Relaxed structures: Ti2Pt2GeSi

The amount of Ta in strained Ti2Pt2GeSi was varied, by putting it in place of one Ti atom (site 1 of 2) in cells of 24 and 12 atoms. In each cell the atoms and the lattice normal to the strained plane relaxed.

Ti2Pt2GeSi (P-4m2), under -0.75% of biaxial strain in the (001) plane, relaxed in r2SCAN:
{"group": "P-4m2", "cell": {"a": 4.124, "c": 6.0}, "sites": [["Ge", "1d", 0, 0, 0.5], ["Pt", "2g", 0, 0.5, 0.2428], ["Si", "1b", 0.5, 0.5, 0], ["Ti", "1a", 0, 0, 0], ["Ti", "1c", 0.5, 0.5, 0.5]]}

Ta substituting for Ti (site 1 of 2) in Ti2Pt2GeSi (P-4m2), under -0.75% of biaxial strain in the (001) plane, 12.5% Ta, relaxed in PBEsol:
{"group": "I-4m2", "cell": {"a": 8.248, "c": 11.95}, "sites": [["Ge", "2c", 0, 0.5, 0.25], ["Ge", "2d", 0, 0.5, 0.75], ["Ge", "4e", 0, 0, 0.2521], ["Pt", "8i", 0, 0.2504, 0.122], ["Pt", "8i", 0, 0.2505, 0.6213], ["Si", "8g", 0.2482, 0.2482, 0.5], ["Ta", "2a", 0, 0, 0], ["Ti", "2b", 0, 0, 0.5], ["Ti", "4f", 0, 0.5, 0.0003], ["Ti", "8h", 0.2498, 0.2502, 0.75]]}

Ta substituting for Ti (site 1 of 2) in Ti2Pt2GeSi (P-4m2), under -0.75% of biaxial strain in the (001) plane, 12.5% Ta, relaxed in r2SCAN:
{"group": "I-4m2", "cell": {"a": 8.248, "c": 12.07}, "sites": [["Ge", "2c", 0, 0.5, 0.25], ["Ge", "2d", 0, 0.5, 0.75], ["Ge", "4e", 0, 0, 0.252], ["Pt", "8i", 0, 0.2503, 0.1218], ["Pt", "8i", 0, 0.2505, 0.621], ["Si", "8g", 0.2482, 0.2482, 0.5], ["Ta", "2a", 0, 0, 0], ["Ti", "2b", 0, 0, 0.5], ["Ti", "4f", 0, 0.5, 0.0003], ["Ti", "8h", 0.2498, 0.2502, 0.75]]}

Ta substituting for Ti (site 1 of 2) in Ti2Pt2GeSi (P-4m2), under -0.75% of biaxial strain in the (001) plane, 25% Ta, spin-polarized, relaxed in PBEsol:
{"group": "I-42m", "cell": {"a": 5.832, "c": 12.028}, "sites": [["Ge", "4e", 0, 0, 0.2512], ["Pt", "8i", 0.249, 0.249, 0.6216], ["Si", "4c", 0, 0.5, 0], ["Ta", "2a", 0, 0, 0], ["Ti", "2b", 0, 0, 0.5], ["Ti", "4d", 0, 0.5, 0.25]]}
